Relaxed structures: LaY2ScP4

Biaxial strain was applied to LaY2ScP4 in the (001) plane. Positive strain is tensile. Indices refer to the conventional cell of the ordered crystal (Imma). On the cubic axes of the simpler crystal in which Y and La aren't told apart, (001) is of the type {110}. The atoms and the rest of the lattice relaxed, so that the only stress is the imposed one.

LaY2ScP4 (Imma), relaxed in r2SCAN (VASP):
{"group": "Imma", "cell": {"a": 8.079, "b": 11.413, "c": 8.083}, "sites": [["La", "4c", 0.25, 0.25, 0.25], ["P", "4e", 0, 0.25, 0.5095], ["P", "4e", 0, 0.25, 0.9904], ["P", "8g", 0.25, 0.0045, 0.75], ["Sc", "4b", 0, 0, 0.5], ["Y", "4a", 0, 0, 0], ["Y", "4d", 0.25, 0.25, 0.75]]}

LaY2ScP4 (Imma), relaxed in PBEsol (Quantum ESPRESSO):
{"group": "Imma", "cell": {"a": 7.963, "b": 11.249, "c": 7.969}, "sites": [["La", "4c", 0.25, 0.25, 0.25], ["P", "4e", 0, 0.25, 0.5097], ["P", "4e", 0, 0.25, 0.9901], ["P", "8g", 0.25, 0.0046, 0.75], ["Sc", "4b", 0, 0, 0.5], ["Y", "4a", 0, 0, 0], ["Y", "4d", 0.25, 0.25, 0.75]]}

LaY2ScP4 (Imma), relaxed in SOGGA11 (VASP):
{"group": "Imma", "cell": {"a": 8.081, "b": 11.434, "c": 8.086}, "sites": [["La", "4c", 0.25, 0.25, 0.25], ["P", "4e", 0, 0.25, 0.5071], ["P", "4e", 0, 0.25, 0.9929], ["P", "8g", 0.25, 0.0034, 0.75], ["Sc", "4a", 0, 0, 0], ["Y", "4b", 0, 0, 0.5], ["Y", "4d", 0.25, 0.25, 0.75]]}

LaY2ScP4 (Imma), -0.75% biaxial strain in the (001) plane, relaxed in r2SCAN (VASP):
{"group": "Imma", "cell": {"a": 8.019, "b": 11.328, "c": 8.119}, "sites": [["La", "4c", 0.25, 0.25, 0.25], ["P", "4e", 0, 0.25, 0.5097], ["P", "4e", 0, 0.25, 0.9905], ["P", "8g", 0.25, 0.0045, 0.75], ["Sc", "4a", 0, 0, 0], ["Y", "4b", 0, 0, 0.5], ["Y", "4d", 0.25, 0.25, 0.75]]}

LaY2ScP4 (Imma), -0.75% biaxial strain in the (001) plane, relaxed in PBEsol (Quantum ESPRESSO):
{"group": "Imma", "cell": {"a": 7.904, "b": 11.164, "c": 8.01}, "sites": [["La", "4c", 0.25, 0.25, 0.25], ["P", "4e", 0, 0.25, 0.51], ["P", "4e", 0, 0.25, 0.9903], ["P", "8g", 0.25, 0.0046, 0.75], ["Sc", "4a", 0, 0, 0], ["Y", "4b", 0, 0, 0.5], ["Y", "4d", 0.25, 0.25, 0.75]]}

LaY2ScP4 (Imma), -0.75% biaxial strain in the (001) plane, relaxed in SOGGA11 (VASP):
{"group": "Imma", "cell": {"a": 8.021, "b": 11.349, "c": 8.126}, "sites": [["La", "4c", 0.25, 0.25, 0.25], ["P", "4e", 0, 0.25, 0.5072], ["P", "4e", 0, 0.25, 0.9929], ["P", "8g", 0.25, 0.0034, 0.75], ["Sc", "4a", 0, 0, 0], ["Y", "4b", 0, 0, 0.5], ["Y", "4d", 0.25, 0.25, 0.75]]}

LaY2ScP4 (Imma), -1.5% biaxial strain in the (001) plane, relaxed in r2SCAN (VASP):
{"group": "Imma", "cell": {"a": 7.959, "b": 11.243, "c": 8.157}, "sites": [["La", "4c", 0.25, 0.25, 0.25], ["P", "4e", 0, 0.25, 0.5098], ["P", "4e", 0, 0.25, 0.9904], ["P", "8g", 0.25, 0.0045, 0.75], ["Sc", "4a", 0, 0, 0], ["Y", "4b", 0, 0, 0.5], ["Y", "4d", 0.25, 0.25, 0.75]]}

LaY2ScP4 (Imma), -1.5% biaxial strain in the (001) plane, relaxed in PBEsol (Quantum ESPRESSO):
{"group": "Imma", "cell": {"a": 7.844, "b": 11.08, "c": 8.049}, "sites": [["La", "4c", 0.25, 0.25, 0.25], ["P", "4e", 0, 0.25, 0.5101], ["P", "4e", 0, 0.25, 0.9903], ["P", "8g", 0.25, 0.0046, 0.75], ["Sc", "4a", 0, 0, 0], ["Y", "4b", 0, 0, 0.5], ["Y", "4d", 0.25, 0.25, 0.75]]}

LaY2ScP4 (Imma), -1.5% biaxial strain in the (001) plane, relaxed in SOGGA11 (VASP):
{"group": "Imma", "cell": {"a": 7.96, "b": 11.263, "c": 8.164}, "sites": [["La", "4c", 0.25, 0.25, 0.25], ["P", "4e", 0, 0.25, 0.5073], ["P", "4e", 0, 0.25, 0.9928], ["P", "8g", 0.25, 0.0034, 0.75], ["Sc", "4a", 0, 0, 0], ["Y", "4b", 0, 0, 0.5], ["Y", "4d", 0.25, 0.25, 0.75]]}

LaY2ScP4 (Imma), -2.25% biaxial strain in the (001) plane, relaxed in r2SCAN (VASP):
{"group": "Imma", "cell": {"a": 7.898, "b": 11.157, "c": 8.196}, "sites": [["La", "4c", 0.25, 0.25, 0.25], ["P", "4e", 0, 0.25, 0.5099], ["P", "4e", 0, 0.25, 0.9904], ["P", "8g", 0.25, 0.0045, 0.75], ["Sc", "4a", 0, 0, 0], ["Y", "4b", 0, 0, 0.5], ["Y", "4d", 0.25, 0.25, 0.75]]}

LaY2ScP4 (Imma), -2.25% biaxial strain in the (001) plane, relaxed in PBEsol (Quantum ESPRESSO):
{"group": "Imma", "cell": {"a": 7.784, "b": 10.996, "c": 8.089}, "sites": [["La", "4c", 0.25, 0.25, 0.25], ["P", "4e", 0, 0.25, 0.5102], ["P", "4e", 0, 0.25, 0.9902], ["P", "8g", 0.25, 0.0046, 0.75], ["Sc", "4a", 0, 0, 0], ["Y", "4b", 0, 0, 0.5], ["Y", "4d", 0.25, 0.25, 0.75]]}

LaY2ScP4 (Imma), -2.25% biaxial strain in the (001) plane, relaxed in SOGGA11 (VASP):
{"group": "Imma", "cell": {"a": 7.899, "b": 11.177, "c": 8.204}, "sites": [["La", "4c", 0.25, 0.25, 0.25], ["P", "4e", 0, 0.25, 0.5074], ["P", "4e", 0, 0.25, 0.9928], ["P", "8g", 0.25, 0.0034, 0.75], ["Sc", "4a", 0, 0, 0], ["Y", "4b", 0, 0, 0.5], ["Y", "4d", 0.25, 0.25, 0.75]]}

LaY2ScP4 (Imma), -2.25% biaxial strain in the (001) plane, other dimensions held, relaxed in r2SCAN (VASP):
{"group": "Imma", "cell": {"a": 7.898, "b": 11.157, "c": 8.084}, "sites": [["La", "4c", 0.25, 0.25, 0.25], ["P", "4e", 0, 0.25, 0.51], ["P", "4e", 0, 0.25, 0.9903], ["P", "8g", 0.25, 0.0045, 0.75], ["Sc", "4a", 0, 0, 0], ["Y", "4b", 0, 0, 0.5], ["Y", "4d", 0.25, 0.25, 0.75]]}

LaY2ScP4 (Imma), -2.25% biaxial strain in the (001) plane, other dimensions held, relaxed in PBEsol (Quantum ESPRESSO):
{"group": "Imma", "cell": {"a": 7.784, "b": 10.996, "c": 7.969}, "sites": [["La", "4c", 0.25, 0.25, 0.25], ["P", "4e", 0, 0.25, 0.5103], ["P", "4e", 0, 0.25, 0.9901], ["P", "8g", 0.25, 0.0046, 0.75], ["Sc", "4a", 0, 0, 0], ["Y", "4b", 0, 0, 0.5], ["Y", "4d", 0.25, 0.25, 0.75]]}

LaY2ScP4 (Imma), -2.25% biaxial strain in the (001) plane, other dimensions held, relaxed in SOGGA11 (VASP):
{"group": "Imma", "cell": {"a": 7.899, "b": 11.177, "c": 8.086}, "sites": [["La", "4c", 0.25, 0.25, 0.25], ["P", "4e", 0, 0.25, 0.5074], ["P", "4e", 0, 0.25, 0.9927], ["P", "8g", 0.25, 0.0035, 0.75], ["Sc", "4a", 0, 0, 0], ["Y", "4b", 0, 0, 0.5], ["Y", "4d", 0.25, 0.25, 0.75]]}
